Relaxed structures: LiMgN

Films of LiMgN with (001) faces were cut to different thicknesses. Each has the bulk's composition, and bare surfaces. The in-plane lattice was held at the bulk's, and all atoms relaxed.

The (001) surface of LiMgN (Pnma), 5.0 Å film, relaxed in PBEsol (Quantum ESPRESSO):
12
Lattice="7.1538 0 0 0 3.4807 0 0 0 17.78" pbc="T T F"
Li 0.166 2.611 6.779
Mg 4.612 0.87 6.899
N 2.842 0.87 7.698
N 6.451 0.87 7.683
Li 3.072 2.611 8.268
Mg 1.121 0.87 8.76
Mg 6.033 2.611 9.02
Li 4.082 0.87 9.512
N 0.703 2.611 10.097
N 4.312 2.611 10.082
Mg 2.542 2.611 10.881
Li 6.988 0.87 11.001

The (001) surface of LiMgN (Pnma), 7.5 Å film, relaxed in PBEsol (Quantum ESPRESSO):
18
Lattice="7.1538 0 0 0 3.4807 0 0 0 20.2748" pbc="T T F"
Mg 4.519 0.87 6.823
Li 7.062 2.611 6.756
N 6.328 0.87 7.631
N 2.818 0.87 7.684
Li 2.815 2.611 8.244
Mg 1.04 0.87 8.618
Mg 5.99 2.611 9.076
Li 3.894 0.87 9.363
N 0.79 2.611 9.881
N 4.367 2.611 10.394
Li 0.317 0.87 10.912
Mg 2.413 2.611 11.199
Mg 4.617 0.87 11.657
Li 6.392 2.611 12.031
N 2.751 0.87 12.643
N 6.395 0.87 12.591
Mg 0.942 0.87 13.452
Li 3.485 2.611 13.519

The (001) surface of LiMgN (Pnma), 10.0 Å film, relaxed in PBEsol (Quantum ESPRESSO):
24
Lattice="7.1538 0 0 0 3.4807 0 0 0 22.7696" pbc="T T F"
Li 0.025 2.611 6.729
Mg 4.567 0.87 6.832
N 6.398 0.87 7.601
N 2.858 0.87 7.718
Li 2.845 2.611 8.167
Mg 1.07 0.87 8.73
Mg 6.058 2.611 8.997
Li 4.018 0.87 9.369
N 0.782 2.611 9.956
N 4.539 2.611 10.399
Mg 2.532 2.611 11.073
Li 0.701 0.87 11.244
Li 6.452 2.611 11.525
Mg 4.621 0.87 11.697
N 2.614 0.87 12.371
N 6.372 0.87 12.814
Li 3.136 2.611 13.401
Mg 1.096 0.87 13.773
Mg 6.084 2.611 14.04
Li 4.309 0.87 14.603
N 4.296 2.611 15.052
N 0.756 2.611 15.169
Mg 2.587 2.611 15.938
Li 7.129 0.87 16.04
